Relaxed structures from a DFT study of interstitial Ru in Si2ON2 (Cmc21)

They can include metastable forms and reference structures, such as a clean host or a free molecule. Learned potentials proposed many of the starting structures, and made any amorphous part.

A periodic cell (N32O16RuSi32, charge +3, net moment 3 μB), relaxed in HSE06:
81
Lattice="8.8846 -5.5009 0 -8.8846 -5.5009 0 0 -5.5009 -9.712" pbc="T T T"
Si -7.276 -10.185 -9.698
Si 7.279 -10.185 -9.698
O 0.002 -9.857 -9.468
O -4.44 -12.608 -9.438
O 4.443 -12.609 -9.438
O 0.002 -15.315 -9.16
N -2.51 -14.425 -8.959
N 2.512 -14.426 -8.96
N -6.937 -11.704 -8.972
N -1.934 -11.692 -8.969
N 1.937 -11.692 -8.968
N 6.939 -11.703 -8.973
N -2.483 -8.944 -8.958
N 2.486 -8.944 -8.96
Si -1.573 -11.862 -7.307
Si 1.576 -11.862 -7.306
Si -2.807 -9.125 -7.29
Si 2.809 -9.124 -7.291
Si -5.891 -9.041 -7.324
Si 5.893 -9.041 -7.323
Si -1.61 -6.385 -7.323
Si 1.612 -6.386 -7.322
Ru 0.002 -14.91 -7.052
O 0.001 -12.415 -7.099
O -4.381 -9.459 -7.009
O 4.383 -9.46 -7.011
O 0.001 -6.45 -7.032
N -6.951 -10.274 -6.596
N 6.954 -10.273 -6.595
N -2.514 -13.092 -6.529
N 2.516 -13.093 -6.528
N -1.861 -10.354 -6.537
N 1.864 -10.354 -6.537
N -2.459 -7.602 -6.525
N 2.462 -7.603 -6.524
O 0.001 -4.239 -5.048
Si -1.553 -10.199 -4.842
Si 1.556 -10.2 -4.842
Si -2.844 -7.457 -4.848
Si 2.846 -7.457 -4.847
Si -5.983 -7.409 -4.843
Si 5.985 -7.409 -4.844
Si -1.664 -4.674 -4.844
Si 1.667 -4.675 -4.845
O 0.001 -9.876 -4.562
O -4.409 -7.101 -4.634
O 4.412 -7.101 -4.633
N -1.953 -11.699 -4.092
N 1.956 -11.7 -4.091
N -2.48 -8.952 -4.101
N 2.482 -8.952 -4.102
N -6.37 -8.934 -4.095
N 6.373 -8.933 -4.094
N -1.902 -6.183 -4.125
N 1.904 -6.183 -4.124
Si -2.846 -9.098 -2.427
Si 2.848 -9.098 -2.428
Si -7.322 -6.358 -2.42
Si 7.324 -6.357 -2.421
Si -1.566 -6.336 -2.423
Si 1.569 -6.337 -2.422
Si -2.905 -3.596 -2.408
Si 2.908 -3.595 -2.409
O 0.001 -12.219 -2.182
O -4.412 -9.446 -2.179
O 4.414 -9.446 -2.18
O 0.001 -6.66 -2.193
N -1.868 -10.316 -1.658
N 1.87 -10.316 -1.658
N -6.356 -7.579 -1.68
N -2.5 -7.576 -1.689
N 2.503 -7.576 -1.688
N 6.359 -7.578 -1.681
N -1.944 -4.826 -1.686
N 1.947 -4.826 -1.687
Si -2.879 -7.403 -0.027
Si 2.882 -7.403 -0.026
Si -1.56 -4.678 -0.016
Si 1.563 -4.678 -0.017
Si -2.886 -1.95 -0.015
Si 2.889 -1.95 -0.014

A periodic cell (N32O16RuSi32, charge +4), relaxed in DD-RSH-CAM:
81
Lattice="8.8846 -5.5009 0 -8.8846 -5.5009 0 0 -5.5009 -9.712" pbc="T T T"
O -4.405 -12.738 -9.456
O 4.409 -12.735 -9.456
O 0.001 -9.905 -9.505
O 0.002 -15.418 -9.258
N -6.853 -11.696 -8.963
N 6.858 -11.697 -8.964
N -2.386 -14.409 -8.9
N 2.391 -14.408 -8.902
N -1.952 -11.682 -8.946
N 1.955 -11.682 -8.946
N -2.457 -8.943 -8.94
N 2.458 -8.942 -8.94
Si -1.561 -11.875 -7.295
Si 1.563 -11.875 -7.295
Si -2.804 -9.137 -7.287
Si 2.806 -9.137 -7.287
Si -5.903 -8.991 -7.31
Si 5.906 -8.991 -7.31
Si -1.658 -6.374 -7.344
Si 1.661 -6.374 -7.343
O 0.002 -6.129 -7.169
Ru 0 -4.095 -7.181
O 0.001 -12.479 -7.129
O -4.399 -9.411 -7.039
O 4.401 -9.412 -7.042
N -7.028 -10.247 -6.584
N 7.029 -10.248 -6.583
N -2.512 -13.08 -6.505
N 2.513 -13.079 -6.505
N -1.878 -10.369 -6.524
N 1.88 -10.368 -6.524
N -2.393 -7.611 -6.51
N 2.396 -7.611 -6.51
O 0.001 -4.218 -5.055
Si -1.556 -10.219 -4.832
Si 1.558 -10.219 -4.832
Si -2.813 -7.456 -4.833
Si 2.816 -7.456 -4.833
Si -5.958 -7.408 -4.833
Si 5.96 -7.409 -4.833
Si -1.619 -4.645 -4.799
Si 1.621 -4.644 -4.8
O -4.38 -7.151 -4.679
O 4.383 -7.153 -4.676
O 0.001 -9.972 -4.58
N -2.007 -11.694 -4.071
N 2.01 -11.694 -4.07
N -6.373 -8.926 -4.085
N -2.431 -8.939 -4.09
N 2.433 -8.939 -4.091
N 6.376 -8.926 -4.085
N -1.904 -6.161 -4.115
N 1.907 -6.16 -4.116
Si -2.837 -9.085 -2.43
Si 2.839 -9.085 -2.431
Si -7.314 -6.36 -2.419
Si 7.316 -6.36 -2.419
Si -1.565 -6.319 -2.411
Si 1.568 -6.319 -2.411
Si -2.916 -3.591 -2.405
Si 2.918 -3.591 -2.405
O 0.001 -12.151 -2.21
O -4.401 -9.378 -2.208
O 4.403 -9.378 -2.21
O 0.001 -6.572 -2.21
N -1.915 -10.332 -1.653
N 1.917 -10.331 -1.653
N -6.379 -7.591 -1.664
N -2.448 -7.587 -1.672
N 2.451 -7.586 -1.672
N 6.381 -7.592 -1.665
N -1.991 -4.832 -1.667
N 1.993 -4.832 -1.667
Si -2.835 -7.408 -0.022
Si 2.839 -7.407 -0.022
Si -7.267 -4.71 -0.007
Si -1.561 -4.684 -0.01
Si 1.563 -4.684 -0.01
Si 7.271 -4.711 -0.007
Si -2.913 -1.982 -0.018
Si 2.916 -1.982 -0.017

A periodic cell (N32O16RuSi32, charge +3, net moment 1 μB), relaxed in DD-RSH-CAM:
81
Lattice="8.8846 -5.5009 0 -8.8846 -5.5009 0 0 -5.5009 -9.712" pbc="T T T"
Si -7.274 -10.187 -9.704
Si 7.277 -10.187 -9.704
O -4.436 -12.685 -9.478
O 4.439 -12.684 -9.477
O 0.001 -9.93 -9.509
O 0.002 -15.384 -9.236
N -6.889 -11.692 -8.959
N 6.891 -11.692 -8.96
N -2.478 -14.422 -8.94
N 2.481 -14.422 -8.94
N -1.965 -11.69 -8.95
N 1.968 -11.69 -8.949
N -2.442 -8.936 -8.946
N 2.444 -8.936 -8.946
Si -1.563 -11.876 -7.298
Si 1.565 -11.876 -7.298
Si -2.786 -9.124 -7.29
Si 2.789 -9.124 -7.29
Si -5.886 -9.011 -7.318
Si 5.889 -9.011 -7.318
Si -1.665 -6.347 -7.322
Si 1.667 -6.348 -7.322
O 0.001 -12.426 -7.114
O 0.001 -6.169 -7.096
Ru 0.001 -4.157 -7.092
O -4.367 -9.386 -7.041
O 4.37 -9.386 -7.042
N -6.919 -10.262 -6.574
N 6.921 -10.262 -6.573
N -2.517 -13.083 -6.518
N 2.519 -13.083 -6.517
N -1.874 -10.365 -6.527
N 1.877 -10.365 -6.527
N -2.386 -7.612 -6.507
N 2.388 -7.612 -6.507
O 0.001 -4.298 -5.024
Si -1.557 -10.219 -4.837
Si 1.559 -10.22 -4.837
Si -2.822 -7.464 -4.838
Si 2.824 -7.464 -4.838
Si -5.967 -7.418 -4.845
Si 5.97 -7.418 -4.845
Si -1.649 -4.664 -4.824
Si 1.652 -4.664 -4.824
O -4.389 -7.166 -4.676
O 4.392 -7.167 -4.675
O 0.001 -9.973 -4.577
N -2.009 -11.694 -4.076
N 2.011 -11.694 -4.076
N -6.386 -8.925 -4.082
N -2.433 -8.945 -4.09
N 2.435 -8.945 -4.09
N 6.389 -8.925 -4.082
N -1.929 -6.17 -4.11
N 1.931 -6.17 -4.109
Si -2.838 -9.086 -2.427
Si 2.84 -9.086 -2.427
Si -7.315 -6.35 -2.422
Si 7.317 -6.35 -2.422
Si -1.57 -6.322 -2.415
Si 1.572 -6.322 -2.415
Si -2.905 -3.585 -2.406
Si 2.908 -3.585 -2.406
O 0.001 -12.147 -2.228
O -4.408 -9.37 -2.215
O 4.41 -9.371 -2.215
O 0.001 -6.573 -2.222
N -1.909 -10.327 -1.651
N 1.911 -10.327 -1.651
N -6.395 -7.588 -1.665
N -2.457 -7.584 -1.674
N 2.46 -7.584 -1.673
N 6.397 -7.588 -1.665
N -1.99 -4.833 -1.668
N 1.992 -4.833 -1.668
Si -2.868 -7.416 -0.022
Si 2.87 -7.416 -0.022
Si -1.565 -4.694 -0.01
Si 1.567 -4.694 -0.01
Si -2.885 -1.965 -0.015
Si 2.888 -1.965 -0.014

A periodic cell (N32O16RuSi32, charge +2, net moment 2 μB), relaxed in DD-RSH-CAM:
81
Lattice="8.8846 -5.5009 0 -8.8846 -5.5009 0 0 -5.5009 -9.712" pbc="T T T"
O -0.057 -15.313 -9.55
O 4.46 -12.715 -9.47
O -4.398 -12.592 -9.498
O 0.01 -9.853 -9.515
Ru 0.334 -13.212 -9.084
N -2.489 -14.464 -8.958
N -1.754 -11.812 -9
N 1.891 -11.66 -8.97
N 6.92 -11.721 -8.964
N -6.891 -11.617 -8.953
N -2.469 -8.994 -8.972
N 2.496 -8.877 -8.955
N 2.203 -14.271 -8.935
Si -1.581 -11.829 -7.256
Si -2.9 -9.086 -7.315
Si 6.017 -9.094 -7.28
Si -6.071 -9.009 -7.265
Si 2.885 -8.992 -7.281
Si -1.58 -6.347 -7.289
Si 1.569 -6.274 -7.281
Si 1.634 -11.724 -7.22
O -4.503 -9.319 -7.236
O 0.037 -12.047 -7.073
O 4.442 -9.309 -7.071
O 0.003 -6.58 -7.113
N -2.432 -13.106 -6.527
N 2.495 -13.005 -6.511
N -2.038 -10.354 -6.537
N 6.901 -10.354 -6.531
N -6.956 -10.26 -6.528
N 1.993 -10.242 -6.514
N -2.474 -7.608 -6.539
N 2.485 -7.505 -6.527
Si -1.591 -10.2 -4.871
Si 6.021 -7.452 -4.859
Si -2.852 -7.447 -4.867
Si 2.875 -7.376 -4.859
Si -1.577 -4.698 -4.865
Si 1.558 -4.624 -4.851
Si 1.569 -10.121 -4.848
Si -5.993 -7.378 -4.836
O -0.016 -9.907 -4.698
O 4.454 -7.146 -4.662
O -4.419 -7.142 -4.646
O -0.014 -4.382 -4.644
N -1.954 -11.705 -4.11
N 1.997 -11.617 -4.097
N -2.481 -8.952 -4.114
N 6.395 -8.958 -4.107
N -6.432 -8.869 -4.096
N 2.443 -8.862 -4.091
N -1.931 -6.209 -4.107
N 1.985 -6.117 -4.1
Si -2.877 -9.093 -2.458
Si 2.878 -9.033 -2.449
Si -1.556 -6.35 -2.445
Si 7.315 -6.352 -2.449
Si -7.305 -6.292 -2.446
Si 1.59 -6.268 -2.447
Si -2.87 -3.603 -2.445
Si 2.873 -3.523 -2.442
O 0.012 -12.059 -2.213
O -4.449 -9.316 -2.222
O 4.435 -9.339 -2.211
O 0.028 -6.601 -2.153
N -2.021 -10.37 -1.687
N 1.966 -10.28 -1.678
N -2.431 -7.618 -1.678
N 6.44 -7.617 -1.676
N -6.396 -7.527 -1.666
N 2.507 -7.519 -1.684
N -1.985 -4.868 -1.675
N 1.982 -4.779 -1.67
Si -2.854 -7.47 -0.033
Si 2.912 -7.366 -0.049
Si -7.338 -4.695 -0.048
Si -1.539 -4.702 -0.035
Si 7.223 -4.735 -0.037
Si 1.573 -4.583 -0.03
Si -2.837 -1.986 -0.02
Si 2.906 -1.877 -0.014

A periodic cell (N32O16RuSi32, charge +1, net moment 1 μB), relaxed in DD-RSH-CAM:
81
Lattice="8.8846 -5.5009 0 -8.8846 -5.5009 0 0 -5.5009 -9.712" pbc="T T T"
O -0.064 -15.388 -9.496
O 4.447 -12.695 -9.492
O -4.393 -12.589 -9.508
O 0.011 -9.827 -9.52
Ru 0.432 -13.224 -9.175
N -2.515 -14.47 -8.963
N -1.773 -11.783 -8.991
N 6.898 -11.723 -8.957
N -6.888 -11.622 -8.956
N 1.926 -11.621 -8.954
N -2.478 -8.986 -8.967
N 2.5 -8.87 -8.955
N 2.306 -14.319 -8.947
Si -1.558 -11.836 -7.259
Si -2.895 -9.089 -7.307
Si 6.012 -9.089 -7.286
Si -6.06 -9.013 -7.278
Si 2.877 -9.009 -7.281
Si -1.582 -6.344 -7.292
Si 1.571 -6.275 -7.289
Si 1.597 -11.752 -7.241
O -4.489 -9.32 -7.186
O 4.438 -9.313 -7.062
O 0.002 -6.577 -7.113
O 0.022 -12.024 -6.95
N -2.442 -13.102 -6.531
N 2.493 -13.012 -6.516
N -2.035 -10.355 -6.534
N 6.892 -10.352 -6.532
N -6.942 -10.269 -6.529
N 1.988 -10.259 -6.518
N -2.466 -7.608 -6.534
N 2.477 -7.514 -6.529
Si -1.589 -10.2 -4.874
Si 1.566 -10.13 -4.857
Si 6.022 -7.45 -4.865
Si -2.859 -7.448 -4.867
Si 2.874 -7.384 -4.864
Si -1.582 -4.696 -4.87
Si 1.563 -4.63 -4.859
Si -6.004 -7.384 -4.847
O -0.017 -9.903 -4.684
O 4.454 -7.158 -4.665
O -0.014 -4.401 -4.654
O -4.427 -7.155 -4.648
N -1.965 -11.7 -4.107
N 1.997 -11.619 -4.095
N 6.404 -8.951 -4.103
N -6.441 -8.87 -4.094
N -2.476 -8.949 -4.108
N 2.44 -8.868 -4.094
N -1.96 -6.197 -4.109
N 2.003 -6.115 -4.105
Si -2.872 -9.088 -2.45
Si -1.562 -6.341 -2.451
Si 1.592 -6.267 -2.453
Si 2.867 -9.031 -2.446
Si -7.308 -6.285 -2.442
Si 7.309 -6.347 -2.445
Si -2.872 -3.598 -2.442
Si 2.869 -3.521 -2.44
O 0.007 -12.071 -2.224
O -4.449 -9.313 -2.23
O 4.431 -9.343 -2.224
O 0.023 -6.582 -2.239
N -2.014 -10.364 -1.679
N 1.949 -10.275 -1.675
N -2.431 -7.608 -1.678
N 6.432 -7.612 -1.674
N -6.395 -7.522 -1.669
N 2.508 -7.513 -1.693
N -1.986 -4.861 -1.671
N 1.977 -4.776 -1.671
Si -2.837 -7.461 -0.023
Si 2.884 -7.368 -0.037
Si -7.343 -4.674 -0.03
Si -1.538 -4.697 -0.026
Si 7.232 -4.733 -0.019
Si 1.578 -4.587 -0.022
Si -2.859 -1.98 -0.017
Si 2.91 -1.873 -0.013

A periodic cell (N32O16RuSi32), relaxed in DD-RSH-CAM:
81
Lattice="8.8846 -5.5009 0 -8.8846 -5.5009 0 0 -5.5009 -9.712" pbc="T T T"
Si -2.872 -12.917 -9.709
Si 2.875 -12.918 -9.71
Si -7.29 -10.187 -9.668
Si -1.577 -10.173 -9.705
Si 1.581 -10.173 -9.705
Si 7.292 -10.187 -9.668
Si -2.862 -7.425 -9.708
Si 2.865 -7.424 -9.708
O -4.444 -12.656 -9.515
O 4.447 -12.659 -9.514
O 0.002 -9.941 -9.535
O 0.001 -15.409 -9.289
N -6.909 -11.684 -8.96
N 6.911 -11.684 -8.96
N -2.494 -14.417 -8.949
N 2.496 -14.417 -8.949
N -1.984 -11.666 -8.94
N 1.988 -11.667 -8.94
N -2.45 -8.915 -8.943
N 2.454 -8.914 -8.943
O 0.001 -7.397 -7.473
Si -1.575 -11.817 -7.28
Si 1.578 -11.817 -7.281
Si -5.958 -9.047 -7.293
Si -2.811 -9.039 -7.271
Si 2.814 -9.039 -7.27
Si 5.96 -9.046 -7.294
Si -1.348 -6.441 -7.35
Si 1.349 -6.441 -7.35
O 0.002 -12.118 -7.087
O -4.391 -9.285 -7.064
O 4.393 -9.283 -7.061
Ru 0.001 -4.558 -7.016
N -2.476 -13.065 -6.513
N 2.478 -13.064 -6.513
N -6.82 -10.32 -6.538
N -1.959 -10.325 -6.511
N 1.961 -10.326 -6.51
N 6.822 -10.32 -6.539
N -2.413 -7.553 -6.504
N 2.414 -7.553 -6.505
Si -6.005 -7.415 -4.852
Si -2.847 -7.43 -4.869
Si 2.85 -7.431 -4.869
Si 6.008 -7.415 -4.852
Si -1.657 -4.688 -4.871
Si 1.66 -4.688 -4.87
O 0.001 -4.446 -4.917
Si -1.571 -10.179 -4.848
Si 1.574 -10.178 -4.847
O -4.426 -7.179 -4.65
O 4.429 -7.18 -4.651
O 0.001 -9.944 -4.615
N -2.001 -11.661 -4.073
N 2.004 -11.661 -4.073
N -6.43 -8.91 -4.076
N -2.437 -8.912 -4.079
N 2.44 -8.911 -4.078
N 6.433 -8.911 -4.077
N -1.987 -6.158 -4.078
N 1.99 -6.159 -4.078
Si -2.838 -9.058 -2.418
Si 2.841 -9.058 -2.418
Si -7.309 -6.313 -2.415
Si -1.582 -6.299 -2.415
Si 1.584 -6.298 -2.416
Si 7.311 -6.312 -2.414
Si -2.885 -3.556 -2.417
Si 2.888 -3.557 -2.416
O 0.001 -12.104 -2.235
O -4.419 -9.33 -2.23
O 4.421 -9.33 -2.231
O 0.001 -6.535 -2.236
N -6.406 -7.566 -1.664
N -2.449 -7.564 -1.654
N 2.451 -7.563 -1.654
N 6.408 -7.567 -1.664
N -2 -4.813 -1.653
N 2.002 -4.814 -1.653
N -1.928 -10.303 -1.641
N 1.93 -10.303 -1.641

A periodic cell (N32O16RuSi32, charge -1, net moment 1 μB), relaxed in DD-RSH-CAM:
81
Lattice="8.8846 -5.5009 0 -8.8846 -5.5009 0 0 -5.5009 -9.712" pbc="T T T"
O -0.007 -15.389 -9.576
O -4.461 -12.668 -9.537
O 4.446 -12.668 -9.538
O -0.007 -9.938 -9.531
N -2.47 -14.412 -8.977
N 2.455 -14.412 -8.978
N -6.92 -11.666 -8.982
N -2.009 -11.669 -8.962
N 1.994 -11.669 -8.962
N 6.905 -11.666 -8.982
N -2.457 -8.915 -8.963
N 2.442 -8.915 -8.963
Si -1.597 -11.804 -7.308
Si 1.583 -11.805 -7.308
Si -6.026 -9.082 -7.309
Si -2.876 -9.051 -7.304
Si 2.86 -9.051 -7.304
Si 6.011 -9.082 -7.309
Si -1.556 -6.326 -7.313
Si 1.541 -6.326 -7.314
O -0.008 -6.787 -7.176
O -0.007 -12.055 -7.134
O -4.451 -9.342 -7.113
O 4.435 -9.342 -7.113
N -6.932 -10.333 -6.56
N 6.918 -10.332 -6.559
N -2.492 -7.555 -6.551
N 2.477 -7.555 -6.55
N -2.453 -13.084 -6.54
N 2.437 -13.084 -6.54
N -1.996 -10.316 -6.538
N 1.981 -10.316 -6.539
Ru -0.007 -3.848 -6.545
Si -1.59 -10.167 -4.876
Si 1.577 -10.168 -4.876
Si -6.029 -7.448 -4.868
Si -2.856 -7.383 -4.879
Si 2.841 -7.383 -4.879
Si 6.013 -7.447 -4.868
Si -1.288 -4.592 -4.754
Si 1.272 -4.592 -4.755
O -0.007 -9.923 -4.688
O -4.448 -7.162 -4.68
O 4.433 -7.159 -4.681
N -2.001 -11.66 -4.116
N 1.986 -11.661 -4.116
N -6.456 -8.917 -4.108
N -2.461 -8.899 -4.12
N 2.447 -8.9 -4.12
N 6.44 -8.916 -4.108
N -1.924 -6.159 -4.133
N 1.908 -6.16 -4.134
O -0.008 -4.524 -3.659
Si -2.882 -9.045 -2.463
Si 2.867 -9.045 -2.463
Si -7.31 -6.308 -2.458
Si -1.545 -6.302 -2.463
Si 1.53 -6.302 -2.463
Si 7.296 -6.307 -2.458
Si -2.857 -3.569 -2.462
Si 2.842 -3.569 -2.462
O -0.008 -12.038 -2.257
O -4.457 -9.309 -2.265
O 4.442 -9.308 -2.264
O -0.008 -6.68 -2.122
N -2.009 -10.316 -1.693
N 1.994 -10.316 -1.694
N -6.448 -7.574 -1.683
N -2.48 -7.556 -1.699
N 2.465 -7.557 -1.699
N 6.433 -7.574 -1.683
N -2.022 -4.839 -1.663
N 2.007 -4.839 -1.664
Si -2.883 -7.421 -0.04
Si 2.868 -7.421 -0.04
Si -7.309 -4.672 -0.036
Si -1.589 -4.682 -0.024
Si 1.574 -4.683 -0.024
Si 7.294 -4.672 -0.036
Si -2.86 -1.926 -0.028
Si 2.845 -1.926 -0.028

A periodic cell (N32O16RuSi32, charge -2), relaxed in DD-RSH-CAM:
81
Lattice="8.8846 -5.5009 0 -8.8846 -5.5009 0 0 -5.5009 -9.712" pbc="T T T"
O -0.015 -15.338 -9.563
O 4.459 -12.66 -9.55
O -0.014 -9.974 -9.55
O -4.488 -12.658 -9.55
N -2.506 -14.409 -8.969
N 2.476 -14.408 -8.968
N -6.954 -11.652 -8.968
N -2.028 -11.662 -8.96
N 2 -11.662 -8.959
N 6.925 -11.652 -8.968
N -2.442 -8.902 -8.963
N 2.415 -8.902 -8.963
O -0.015 -7.34 -7.516
Si -1.602 -11.812 -7.305
Si 1.573 -11.812 -7.305
Si -5.992 -9.067 -7.297
Si 5.963 -9.067 -7.297
Si -2.821 -9.014 -7.293
Si 2.792 -9.014 -7.292
Si -1.353 -6.367 -7.299
Si 1.323 -6.367 -7.299
O -0.014 -12.096 -7.134
O -4.402 -9.265 -7.118
O 4.373 -9.265 -7.114
Ru -0.014 -4.531 -6.747
N -2.491 -13.059 -6.544
N 2.462 -13.058 -6.544
N -6.803 -10.334 -6.526
N -1.975 -10.315 -6.537
N 1.946 -10.315 -6.537
N 6.776 -10.334 -6.528
N -2.428 -7.542 -6.521
N 2.398 -7.542 -6.521
Si -1.596 -10.171 -4.871
Si 1.568 -10.171 -4.87
Si -6.036 -7.454 -4.873
Si 6.007 -7.454 -4.874
Si -2.86 -7.395 -4.885
Si 2.831 -7.394 -4.885
Si -1.354 -4.691 -4.842
Si 1.326 -4.691 -4.842
O -4.454 -7.186 -4.676
O 4.426 -7.183 -4.676
O -0.014 -9.936 -4.65
N -2.015 -11.662 -4.111
N 1.987 -11.662 -4.11
N -6.493 -8.924 -4.127
N -2.471 -8.91 -4.11
N 2.443 -8.91 -4.11
N 6.464 -8.924 -4.128
N -1.967 -6.176 -4.098
N 1.937 -6.177 -4.097
O -0.014 -4.441 -3.846
Si -2.897 -9.045 -2.456
Si 2.867 -9.045 -2.455
Si -2.843 -3.558 -2.48
Si 2.813 -3.558 -2.479
Si -7.314 -6.297 -2.45
Si -1.57 -6.304 -2.447
Si 1.541 -6.305 -2.447
Si 7.285 -6.297 -2.45
O -0.015 -12.015 -2.262
O -4.479 -9.292 -2.282
O 4.45 -9.292 -2.282
O -0.015 -6.631 -2.146
N -2.025 -10.31 -1.679
N 1.995 -10.311 -1.679
N -6.466 -7.572 -1.681
N -2.487 -7.56 -1.681
N 2.458 -7.561 -1.68
N 6.436 -7.572 -1.682
N -2.024 -4.83 -1.665
N 1.996 -4.83 -1.665
Si -2.908 -7.419 -0.024
Si 2.88 -7.42 -0.024
Si -7.311 -4.665 -0.009
Si -1.598 -4.677 -0.02
Si 1.571 -4.677 -0.02
Si 7.282 -4.666 -0.009
Si -2.834 -1.903 -0.011
Si 2.805 -1.903 -0.011

A periodic cell (N32O16RuSi32, charge -3, net moment 1 μB), relaxed in DD-RSH-CAM:
81
Lattice="8.8846 -5.5009 0 -8.8846 -5.5009 0 0 -5.5009 -9.712" pbc="T T T"
O 0.001 -15.306 -9.684
O -4.469 -12.672 -9.544
O 4.472 -12.673 -9.544
O 0.002 -9.991 -9.541
N -2.479 -14.418 -8.956
N 2.481 -14.418 -8.956
N -6.949 -11.665 -8.987
N 6.951 -11.665 -8.987
N -2.43 -8.912 -8.956
N 2.433 -8.912 -8.956
N -2.015 -11.672 -8.947
N 2.018 -11.672 -8.946
O 0.001 -7.456 -7.547
Si -1.59 -11.82 -7.291
Si 1.593 -11.82 -7.291
Si -5.988 -9.095 -7.277
Si 5.99 -9.095 -7.277
Si -2.807 -9.011 -7.282
Si 2.809 -9.01 -7.282
Si -1.279 -6.382 -7.323
Si 1.28 -6.382 -7.322
O 0.001 -12.068 -7.137
O -4.387 -9.266 -7.117
O 4.39 -9.265 -7.114
Ru 0.001 -4.583 -6.661
N -2.481 -13.066 -6.54
N 2.485 -13.065 -6.54
N -6.76 -10.37 -6.51
N 6.762 -10.371 -6.51
N -1.972 -10.322 -6.527
N 1.974 -10.322 -6.528
N -2.394 -7.545 -6.519
N 2.396 -7.545 -6.519
Si -1.584 -10.171 -4.866
Si 1.587 -10.171 -4.867
Si -6.02 -7.461 -4.868
Si 6.023 -7.461 -4.869
Si -2.835 -7.38 -4.889
Si 2.837 -7.38 -4.889
Si -1.297 -4.652 -4.796
Si 1.299 -4.652 -4.796
O 0.002 -9.94 -4.653
O -4.435 -7.189 -4.675
O 4.438 -7.186 -4.676
N -2.005 -11.662 -4.106
N 2.008 -11.662 -4.105
N -6.472 -8.915 -4.097
N -2.45 -8.904 -4.106
N 2.454 -8.904 -4.106
N 6.474 -8.916 -4.098
N -1.953 -6.169 -4.085
N 1.955 -6.169 -4.085
O 0.001 -4.542 -3.686
Si -2.879 -9.042 -2.452
Si 2.882 -9.041 -2.452
Si -2.829 -3.563 -2.461
Si 2.831 -3.563 -2.461
Si -7.294 -6.297 -2.446
Si -1.541 -6.301 -2.443
Si 1.544 -6.302 -2.443
Si 7.296 -6.297 -2.446
O 0.001 -12.003 -2.264
O -4.461 -9.29 -2.268
O 4.463 -9.291 -2.267
O 0.001 -6.677 -2.104
N -2.03 -10.318 -1.678
N 2.032 -10.318 -1.678
N -6.453 -7.576 -1.673
N -2.47 -7.561 -1.673
N 2.473 -7.561 -1.673
N 6.456 -7.576 -1.674
N -2.017 -4.839 -1.645
N 2.02 -4.84 -1.645
Si -2.888 -7.433 -0.015
Si 2.89 -7.433 -0.015
Si -7.305 -4.672 -0.01
Si -1.585 -4.686 -0.006
Si 1.588 -4.687 -0.006
Si 7.307 -4.672 -0.009
Si -2.819 -1.911 -0.005
Si 2.821 -1.911 -0.004

A periodic cell (N32O16RuSi32, charge +2), relaxed in DD-RSH-CAM:
81
Lattice="8.8846 -5.5009 0 -8.8846 -5.5009 0 0 -5.5009 -9.712" pbc="T T T"
O -0.07 -15.335 -9.522
O 4.457 -12.709 -9.475
O -4.387 -12.576 -9.494
O 0.007 -9.834 -9.511
Ru 0.326 -13.073 -9.085
N -2.506 -14.47 -8.962
N -1.73 -11.812 -9.023
N 6.914 -11.73 -8.964
N 1.895 -11.628 -8.973
N -2.476 -9.001 -8.978
N 2.493 -8.856 -8.951
N 2.196 -14.244 -8.913
N -6.88 -11.597 -8.943
Si -1.575 -11.861 -7.279
Si -2.885 -9.102 -7.318
Si 6.003 -9.105 -7.285
Si -6.058 -9.008 -7.263
Si 2.869 -8.987 -7.278
Si -1.579 -6.353 -7.293
Si 1.569 -6.262 -7.276
O 0.068 -12.209 -7.193
Si 1.666 -11.737 -7.226
O -4.488 -9.336 -7.22
O 4.425 -9.315 -7.062
O 0.004 -6.571 -7.107
N -1.987 -10.375 -6.554
N -2.439 -13.114 -6.535
N 2.531 -12.997 -6.504
N 6.884 -10.365 -6.534
N -6.945 -10.255 -6.518
N 1.959 -10.244 -6.514
N -2.461 -7.625 -6.541
N 2.474 -7.503 -6.519
Si -1.585 -10.215 -4.871
Si -2.845 -7.459 -4.871
Si 6.016 -7.46 -4.863
Si 2.872 -7.37 -4.855
Si -1.581 -4.703 -4.871
Si 1.57 -10.12 -4.835
Si -5.981 -7.373 -4.825
Si 1.558 -4.615 -4.847
O -0.015 -9.919 -4.682
O 4.452 -7.143 -4.666
O -0.019 -4.381 -4.651
O -4.407 -7.145 -4.633
N -1.951 -11.718 -4.115
N 2.01 -11.609 -4.085
N -2.485 -8.969 -4.121
N 6.384 -8.966 -4.112
N -6.437 -8.858 -4.089
N 2.439 -8.855 -4.084
N -1.927 -6.217 -4.116
N 1.989 -6.108 -4.093
Si -2.878 -9.105 -2.461
Si -1.561 -6.354 -2.454
Si 2.864 -9.029 -2.437
Si 7.317 -6.358 -2.449
Si -7.303 -6.282 -2.433
Si 1.582 -6.259 -2.444
Si -2.878 -3.604 -2.448
Si 2.872 -3.513 -2.436
O 0.014 -12.067 -2.217
O -4.452 -9.324 -2.223
O 4.425 -9.328 -2.206
O 0.022 -6.613 -2.167
N -2.02 -10.377 -1.687
N 1.952 -10.269 -1.66
N -2.436 -7.624 -1.689
N 6.439 -7.622 -1.678
N -6.387 -7.514 -1.658
N 2.477 -7.518 -1.665
N -1.986 -4.869 -1.684
N 1.968 -4.765 -1.672
Si -2.85 -7.476 -0.042
Si 2.908 -7.36 -0.036
Si -7.356 -4.668 -0.022
Si -1.536 -4.696 -0.047
Si 7.228 -4.74 -0.031
Si 1.572 -4.556 -0.031
Si -2.843 -1.989 -0.022
Si 2.914 -1.855 -0.005
